Relaxed structures: AuCu

Biaxial strain was applied to AuCu in the (001) plane. Positive strain is tensile. The atoms and the rest of the lattice relaxed, so that the only stress is the imposed one.

AuCu (Pm-3m), relaxed in SG4 (VASP):
{"group": "Pm-3m", "cell": {"a": 3.048}, "sites": [["Au", "1a", 0, 0, 0], ["Cu", "1b", 0.5, 0.5, 0.5]]}

AuCu (Pm-3m), relaxed in AM05 (SIESTA):
{"group": "Pm-3m", "cell": {"a": 3.059}, "sites": [["Au", "1a", 0, 0, 0], ["Cu", "1b", 0.5, 0.5, 0.5]]}

AuCu (Pm-3m), -2.4% biaxial strain in the (001) plane, relaxed in r2SCAN (VASP):
{"group": "P4/mmm", "cell": {"a": 3.0, "c": 3.244}, "sites": [["Au", "1a", 0, 0, 0], ["Cu", "1d", 0.5, 0.5, 0.5]]}

AuCu (Pm-3m), -2.4% biaxial strain in the (001) plane, relaxed in PBEsol (VASP):
{"group": "P4/mmm", "cell": {"a": 2.977, "c": 3.214}, "sites": [["Au", "1a", 0, 0, 0], ["Cu", "1d", 0.5, 0.5, 0.5]]}

AuCu (Pm-3m), -2.4% biaxial strain in the (001) plane, relaxed in SG4 (VASP):
{"group": "P4/mmm", "cell": {"a": 2.975, "c": 3.212}, "sites": [["Au", "1a", 0, 0, 0], ["Cu", "1d", 0.5, 0.5, 0.5]]}

AuCu (Pm-3m), -2.4% biaxial strain in the (001) plane, relaxed in AM05 (SIESTA):
{"group": "P4/mmm", "cell": {"a": 2.986, "c": 3.211}, "sites": [["Au", "1a", 0, 0, 0], ["Cu", "1d", 0.5, 0.5, 0.5]]}

AuCu (Pm-3m), -1.2% biaxial strain in the (001) plane, relaxed in r2SCAN (VASP):
{"group": "P4/mmm", "cell": {"a": 3.037, "c": 3.165}, "sites": [["Au", "1a", 0, 0, 0], ["Cu", "1d", 0.5, 0.5, 0.5]]}

AuCu (Pm-3m), -1.2% biaxial strain in the (001) plane, relaxed in PBEsol (VASP):
{"group": "P4/mmm", "cell": {"a": 3.013, "c": 3.136}, "sites": [["Au", "1a", 0, 0, 0], ["Cu", "1d", 0.5, 0.5, 0.5]]}

AuCu (Pm-3m), -1.2% biaxial strain in the (001) plane, relaxed in SG4 (VASP):
{"group": "P4/mmm", "cell": {"a": 3.011, "c": 3.135}, "sites": [["Au", "1a", 0, 0, 0], ["Cu", "1d", 0.5, 0.5, 0.5]]}

AuCu (Pm-3m), -1.2% biaxial strain in the (001) plane, relaxed in AM05 (SIESTA):
{"group": "P4/mmm", "cell": {"a": 3.023, "c": 3.137}, "sites": [["Au", "1a", 0, 0, 0], ["Cu", "1d", 0.5, 0.5, 0.5]]}

AuCu (Pm-3m), +1.2% biaxial strain in the (001) plane, relaxed in r2SCAN (VASP):
{"group": "P4/mmm", "cell": {"a": 3.111, "c": 3.0}, "sites": [["Au", "1a", 0, 0, 0], ["Cu", "1d", 0.5, 0.5, 0.5]]}

AuCu (Pm-3m), +1.2% biaxial strain in the (001) plane, relaxed in PBEsol (VASP):
{"group": "P4/mmm", "cell": {"a": 3.086, "c": 2.974}, "sites": [["Au", "1a", 0, 0, 0], ["Cu", "1d", 0.5, 0.5, 0.5]]}

AuCu (Pm-3m), +1.2% biaxial strain in the (001) plane, relaxed in SG4 (VASP):
{"group": "P4/mmm", "cell": {"a": 3.084, "c": 2.973}, "sites": [["Au", "1a", 0, 0, 0], ["Cu", "1d", 0.5, 0.5, 0.5]]}

AuCu (Pm-3m), +1.2% biaxial strain in the (001) plane, relaxed in AM05 (SIESTA):
{"group": "P4/mmm", "cell": {"a": 3.096, "c": 2.987}, "sites": [["Au", "1a", 0, 0, 0], ["Cu", "1d", 0.5, 0.5, 0.5]]}

AuCu (Pm-3m), +2.4% biaxial strain in the (001) plane, relaxed in r2SCAN (VASP):
{"group": "P4/mmm", "cell": {"a": 3.148, "c": 2.938}, "sites": [["Au", "1a", 0, 0, 0], ["Cu", "1d", 0.5, 0.5, 0.5]]}

AuCu (Pm-3m), +2.4% biaxial strain in the (001) plane, relaxed in PBEsol (VASP):
{"group": "P4/mmm", "cell": {"a": 3.123, "c": 2.91}, "sites": [["Au", "1a", 0, 0, 0], ["Cu", "1d", 0.5, 0.5, 0.5]]}

AuCu (Pm-3m), +2.4% biaxial strain in the (001) plane, relaxed in SG4 (VASP):
{"group": "P4/mmm", "cell": {"a": 3.121, "c": 2.91}, "sites": [["Au", "1a", 0, 0, 0], ["Cu", "1d", 0.5, 0.5, 0.5]]}

AuCu (Pm-3m), +2.4% biaxial strain in the (001) plane, relaxed in AM05 (SIESTA):
{"group": "P4/mmm", "cell": {"a": 3.133, "c": 2.931}, "sites": [["Au", "1a", 0, 0, 0], ["Cu", "1d", 0.5, 0.5, 0.5]]}

AuCu (Pm-3m), +2.4% biaxial strain in the (001) plane, other dimensions held, relaxed in r2SCAN (VASP):
{"group": "P4/mmm", "cell": {"a": 3.148, "c": 3.074}, "sites": [["Au", "1a", 0, 0, 0], ["Cu", "1d", 0.5, 0.5, 0.5]]}

AuCu (Pm-3m), +2.4% biaxial strain in the (001) plane, other dimensions held, relaxed in PBEsol (VASP):
{"group": "P4/mmm", "cell": {"a": 3.123, "c": 3.05}, "sites": [["Au", "1a", 0, 0, 0], ["Cu", "1d", 0.5, 0.5, 0.5]]}

AuCu (Pm-3m), +2.4% biaxial strain in the (001) plane, other dimensions held, relaxed in SG4 (VASP):
{"group": "P4/mmm", "cell": {"a": 3.121, "c": 3.048}, "sites": [["Au", "1a", 0, 0, 0], ["Cu", "1d", 0.5, 0.5, 0.5]]}

AuCu (Pm-3m), +2.4% biaxial strain in the (001) plane, other dimensions held, relaxed in AM05 (SIESTA):
{"group": "P4/mmm", "cell": {"a": 3.133, "c": 3.059}, "sites": [["Au", "1a", 0, 0, 0], ["Cu", "1d", 0.5, 0.5, 0.5]]}
